Ca2Ir3Si (R-3m)

The starting structure is a calculated one from the Alexandria database (agm002316925).

Method
r2SCAN: meta-GGA DFT (our DFT code), gave the structure
HSE06: hybrid DFT (our DFT code), relaxed for itself

Computing times, on virtual CPUs of a shared AMD EPYC server
Method | k-points | One run
r2SCAN (our DFT code) | 9×9×9 | 42 s on 1 CPU
MS2 (VASP) | 9×9×9 | not given
HSE06 (our DFT code) | 7×7×7 | 35 s on 4 CPUs
HISS (our DFT code) | 7×7×7 | 36 s on 4 CPUs
One run is the wall time to compute the 6-atom cell from scratch, at fixed geometry with those k-points, plus any analysis of its bands, orbitals and charges, which differs between methods.

The plasma energy is the unscreened one, from the bands' slopes on the Fermi surface, which was sampled on a fine grid of its own, and not on the k-mesh. It is not the plasmon's energy, which is shifted by transitions between bands. Among metals that have been measured, Drude fits to optical data mostly come within 10% of such values for simple and noble metals. They are up to about 40% lower for transition metals and their compounds, and lower still for strongly correlated ones. The mean over directions is a root mean square. Spin-orbit coupling can matter with Ir: in tests on metals with 5d elements, it lowered the plasma energy by 5% typically and 17% at most. The resistivity is only the part that phonons cause in a perfect, ordered crystal, by the Boltzmann equation with harmonic phonons and no thermal expansion. In tests, half of 74 compounds measured 1.1 to 2 times r2SCAN's value, or 1.2 to 2.1 times PBEsol's, in part from their defects. A quarter measured more, carbides often several times as much, and a few about a third less than was computed. Spin-orbit coupling is left out, and can matter with Ir: in tests with Ta, W, Re, Ir and Pt, leaving it out put the resistivity 4 to 36% low. With a mean free path under about 3 nm a real metal's resistivity begins to saturate. That is left out, and may be why PBEsol puts titanium's and vanadium's about 25% high. Vanadium's is 60% high in r2SCAN, which makes its coupling too strong. The mean over directions is the inverse of the mean conductivity, and is near a polycrystal's value. HSE06 tends to make a metal's bands too wide and its moments too large, so a GGA is often nearer to measurement.

Structure
Trigonal, R-3m (No. 166, hexagonal axes), with a = 5.495 Å, c = 11.837 Å
Si 3a (0, 0, 0)
Ca 6c (0, 0, 0.3751)
Ir 9d (0, 1/2, 1/2)

Properties
Property | r2SCAN | HSE06
Formation energy (eV/atom) | −0.691 | −0.658
Volume per atom (Å³) | 17.19 | 17.11
Resistivity from phonons at 300 K (mean over directions), in μΩ cm | 71.8 | n/a
Drude plasma energy (mean over directions), in eV | 3.89 | n/a

It has no band gap in r2SCAN, and the states at the Fermi level are mainly Ir d. It has none in HSE06 or HISS either. Local-orbital vdW-DF2 in the program SIESTA disagrees on the volume per atom, giving 18.89 Å³.

Stability
At 0 K, r2SCAN finds no imaginary vibration in a supercell of 48 atoms.